Crystal record: W2ZrSi2 (I4/mmm)

W2ZrSi2 was modelled from Co2ZrSi2 (I4/mmm) by replacing Co by W.

VASP relaxed the cell in PBEsol, with PBE PAW potentials (Si, Zr_sv, W_sv), a 450 eV cutoff, Gaussian smearing of 0.1 eV. A copy was also relaxed with the machine-learned potential SevenNet-l3i5.

Computing times, on virtual CPUs of a shared server
Method | k-points | One run
PBEsol (VASP) | 11×11×11 | 3 min on 1 CPU
r2SCAN (VASP) | 11×11×11 | 15 min on 2 CPUs
SevenNet-l3i5 | n/a | under 1 s on 1 CPU
One run is the wall time to compute the 5-atom cell from scratch, at fixed geometry with those k-points, plus any analysis of its bands, orbitals and charges, which differs between methods.

A machine-learned potential finds that this structure, once disturbed, distorts and gains at least 53 meV per atom. The density of states is a broadened average over interpolated bands, and can be 20% or more from the value at the Fermi level itself.

data_W2ZrSi2
_symmetry_space_group_name_H-M 'I4/mmm'
_symmetry_Int_Tables_number 139
_cell_length_a 3.838
_cell_length_b 3.838
_cell_length_c 11.072
_cell_angle_alpha 90
_cell_angle_beta 90
_cell_angle_gamma 90
loop_
_atom_site_label
_atom_site_fract_x
_atom_site_fract_y
_atom_site_fract_z
Si1 0 0 0.3976
W1 0 0.5 0.25
Zr1 0 0 0

At 0 K, SevenNet-l3i5 finds no imaginary vibration in a supercell of 40 atoms.

Property | PBEsol | SevenNet-l3i5
Formation energy (eV/atom) | −0.291 | −0.416
Volume per atom (Å³) | 16.31 | 17.28
Bulk modulus (GPa) | n/a | 169
Density of states at E_F (states/eV per atom) | 0.79 | n/a

It has no band gap in PBEsol, and the states at the Fermi level are mainly W d.